Relaxed structures: HfZr2O6

Hydrostatic pressure was applied to HfZr2O6. The atoms and the lattice relaxed at each pressure.

HfZr2O6 (Immm), at 2.5 GPa, relaxed in LDA (VASP):
{"group": "Immm", "cell": {"a": 3.537, "b": 5.003, "c": 10.611}, "sites": [["Hf", "2c", 0, 0, 0.5], ["O", "4g", 0, 0.2526, 0], ["O", "8l", 0, 0.2487, 0.3344], ["Zr", "4i", 0, 0, 0.1663]]}

HfZr2O6 (Immm), at 5 GPa, relaxed in LDA (VASP):
{"group": "Immm", "cell": {"a": 3.527, "b": 4.989, "c": 10.581}, "sites": [["Hf", "2c", 0, 0, 0.5], ["O", "4g", 0, 0.2525, 0], ["O", "8l", 0, 0.2487, 0.3344], ["Zr", "4i", 0, 0, 0.1663]]}

HfZr2O6 (Immm), at 7.5 GPa, relaxed in LDA (VASP):
{"group": "Immm", "cell": {"a": 3.518, "b": 4.975, "c": 10.552}, "sites": [["Hf", "2c", 0, 0, 0.5], ["O", "4g", 0, 0.2525, 0], ["O", "8l", 0, 0.2488, 0.3344], ["Zr", "4i", 0, 0, 0.1663]]}
